Orthorhombic NbHf3S8 from first principles

NbHf3S8 was built from NbMo3S8 (Pmm2; itself made from MoS2 by substitution) by replacing Mo by Hf.

Structure relaxed by r2SCAN+D3(BJ) in the program VASP. Also run on that structure: LDA (GPAW). Relaxed separately: PBE+D3(BJ) (VASP).

Computing times, on virtual CPUs of a shared server
Method | k-points | One run
r2SCAN+D3(BJ) (VASP) | 10×3×6 | not given
PBE+D3(BJ) (VASP) | 10×3×6 | not given
LDA (GPAW) | 10×3×6 | 8.2 min on 2 CPUs
r2SCAN+rVV10 (VASP) | 10×3×6 | not given
One run is the wall time to compute the 12-atom cell from scratch, at fixed geometry with those k-points, plus any analysis of its bands, orbitals and charges, which differs between methods.

The density of states is a broadened average over interpolated bands, and can be 20% or more from the value at the Fermi level itself. The formation energy's elemental references include the S8 molecule.

The crystal is orthorhombic, Pmm2 (No. 25), with a = 3.472 Å, b = 12.300 Å, c = 6.010 Å. Its sites are S 2g (0, 0.1269, 0.665), 2h (1/2, 0.3760, 0.824), 2h (1/2, 0.1269, 0.165), 2g (0, 0.3741, 0.343); Nb 1b (0, 1/2, 0.672); Hf 1c (1/2, 0, 0.832), 1d (1/2, 1/2, 0.171), 1a (0, 0, 0.332).

Property | Method and value
Formation energy (eV/atom) | r2SCAN+D3(BJ) gives −1.521, PBE+D3(BJ) gives −1.369
Volume per atom (Å³) | r2SCAN+D3(BJ) gives 21.39, PBE+D3(BJ) gives 20.55
Density of states within 0.4 eV of E_F (states/eV per atom) | r2SCAN+D3(BJ) gives 0.31, PBE+D3(BJ) gives 0.37, LDA gives 0.40

It has no band gap in r2SCAN+D3(BJ), and the states at the Fermi level are mainly Nb d and Hf d.